Tetragonal KMn4Sn2 from first principles

The starting structure is that of KAu4Sn2 (I-4c2), with Au replaced by Mn.

VASP relaxed the atoms and the lattice in PBE, with PBE PAW potentials (K_sv, Mn_pv, Sn_d), a 520 eV cutoff, Gaussian smearing of 0.1 eV and 5×5×5 k-points along the computed cell's own vectors. The spins are collinear and spin–orbit coupling is left out, so no moment has an orbital part. An atom's moment is the part within a sphere round it, so the atoms' moments needn't add up to the cell's. In a test, such moments on V to Ni lay typically 0.2 to 0.4 μB from measured ordered moments. In a test, a search of spin orders like the one below ended with antiparallel spins for three in four known antiferromagnets, and with parallel ones for seven in eight ferromagnets.

Computing times, on virtual CPUs of a shared server
Method | k-points | Work | Runs | Total CPU time
PBE (VASP) | 5×5×5 | 1 cell of 14 atoms, relaxed | 14 | 7.8 h
A total includes any relaxation, mostly from another method's geometry, and further runs for band edges, spin states, other properties or references, whose cells and meshes can differ.

The PBE formation energy is against the pure elements, each relaxed by the same method, and has no fitted corrections. In a test on known compounds, such values lay typically 0.05 eV per atom from measured enthalpies, and over 0.18 in one case of ten.

Property | Method and value
Net spin moment of the 14-atom cell | PBE gives 0.00 μB
Formation energy | PBE gives 0.206 eV/atom
Volume | PBE gives 19.98 Å³ per atom

In PBE the state given has antiparallel spins that cancel, and no gap or one of under 0.1 eV. Its spins started with sizes of 4 μB on Mn. The crystal was first relaxed from a start with parallel spins, and two other patterns of signs were then tried at that geometry. The lower lay 137 meV per atom of Mn below the first state, so it was relaxed in its turn and is the one given. The first had parallel spins, with a net moment of 18.26 μB for this cell. An order that wasn't tried may lie lower. The relaxation kept the symmetry of the atoms and their starting spins. Any distortions of under 0.02 Å were then averaged out. The crystal started in the space group I-4c2 and ended in I4/mcm. That change may belong to this one state at 0 K, and need not be seen in a sample.

As the formation energy is positive, the crystal is unstable against its elements in this method.

The crystal is tetragonal (I4/mcm). Its 14-atom cell in JSON:
{"lattice_angstrom": [[-4.2561, 4.2561, 3.8608], [4.2561, -4.2561, 3.8608], [4.2561, 4.2561, -3.8608]], "species": ["K", "K", "Mn", "Mn", "Mn", "Mn", "Mn", "Mn", "Mn", "Mn", "Sn", "Sn", "Sn", "Sn"], "fractional": [[0.0, 0.5, 0.5], [0.5, 0.0, 0.5], [0.5082, 0.5082, 0.2136], [0.2946, 0.2946, 0.7864], [0.7054, 0.4918, 0.0], [0.4918, 0.7054, 0.0], [0.7946, 0.0082, 0.0], [0.9918, 0.9918, 0.7864], [0.2054, 0.2054, 0.2136], [0.0082, 0.7946, 0.0], [0.569, 0.569, 0.638], [0.069, 0.431, 0.0], [0.931, 0.931, 0.362], [0.431, 0.069, 0.0]]}

Spin moments in μB, in the same order of atoms:
PBE: 0.00 0.00 2.25 2.25 −2.25 −2.25 2.25 −2.25 −2.25 2.25 0.00 0.00 0.00 0.00